Relaxed structures: InGaO3

Biaxial strain was applied to InGaO3 in the (0001) plane. Positive strain is tensile. The atoms and the rest of the lattice relaxed, so that the only stress is the imposed one.

InGaO3 (R-3), -2% biaxial strain in the (0001) plane, relaxed in PBE:
{"group": "R-3", "cell": {"a": 5.192, "c": 14.542}, "sites": [["Ga", "6c", 0, 0, 0.1509], ["In", "6c", 0, 0, 0.361], ["O", "18f", 0.0219, 0.3799, 0.4217]]}

InGaO3 (R-3), -1% biaxial strain in the (0001) plane, relaxed in PBE:
{"group": "R-3", "cell": {"a": 5.245, "c": 14.419}, "sites": [["Ga", "6c", 0, 0, 0.1501], ["In", "6c", 0, 0, 0.3616], ["O", "18f", 0.0224, 0.3798, 0.4217]]}

InGaO3 (R-3), +1% biaxial strain in the (0001) plane, relaxed in PBE:
{"group": "R-3", "cell": {"a": 5.351, "c": 14.185}, "sites": [["Ga", "6c", 0, 0, 0.1485], ["In", "6c", 0, 0, 0.3626], ["O", "18f", 0.0228, 0.3101, 0.7549]]}

InGaO3 (R-3), +2% biaxial strain in the (0001) plane, relaxed in PBE:
{"group": "R-3", "cell": {"a": 5.404, "c": 14.074}, "sites": [["Ga", "6c", 0, 0, 0.1478], ["In", "6c", 0, 0, 0.3631], ["O", "18f", 0.0221, 0.7124, 0.7548]]}

InGaO3 (R-3), +2% biaxial strain in the (0001) plane, other dimensions held, relaxed in PBE:
{"group": "R-3", "cell": {"a": 5.404, "c": 14.3}, "sites": [["Ga", "6c", 0, 0, 0.1486], ["In", "6c", 0, 0, 0.3623], ["O", "18f", 0.0221, 0.7122, 0.755]]}
